Computed properties of HfNbV2Se8 (P2/m)

This crystal was derived from HfNbV2O8 (P2/m; itself made from VO2 by substitution) by replacing O by Se.

The geometry is from LDA (VASP, 520 eV cutoff) under symmetry constraints. Single-point runs followed with SCAN (VASP).

Computing times, on virtual CPUs of a shared server
Method | k-points | Work | Runs | Total CPU time
LDA (VASP) | 6×9×3 or 7×10×4 | 3 cells of 12 atoms, relaxed | 50 | 12 h
SCAN (VASP) | 6×9×3 or 7×10×4 | 3 cells of 12 atoms, fixed geometry | 14 | 3.3 h
This crystal was computed as one of a series. A total includes any relaxation, mostly from another method's geometry, and further runs for band edges, spin states, other properties or references, whose cells and meshes can differ.

The cell's proportions changed by 23% as it relaxed. The density of states is a broadened average over interpolated bands, and can be 20% or more from the value at the Fermi level itself. The spins were started parallel, and another order may lie lower.

data_HfNbV2Se8
_symmetry_space_group_name_H-M 'P2/m'
_symmetry_Int_Tables_number 10
_cell_length_a 6.372
_cell_length_b 3.397
_cell_length_c 11.075
_cell_angle_alpha 90
_cell_angle_beta 90.15
_cell_angle_gamma 90
loop_
_atom_site_label
_atom_site_fract_x
_atom_site_fract_y
_atom_site_fract_z
Se1 0.3357 0 0.141
Se2 0.857 0.5 0.1104
Se3 0.3419 0 0.6481
Se4 0.1357 0.5 0.3842
V1 0.0001 0 0.247
Nb1 0.5 0.5 0
Hf1 0.5 0.5 0.5

Property | LDA | SCAN
Formation energy (eV/atom) | −0.762 | n/a
Spin moment per atom (μB) | 0.15 | 0.24
Volume per atom (Å³) | 19.97 | n/a
Density of states within 0.4 eV of E_F (states/eV per atom) | 0.63 | 0.35

It has no band gap in LDA.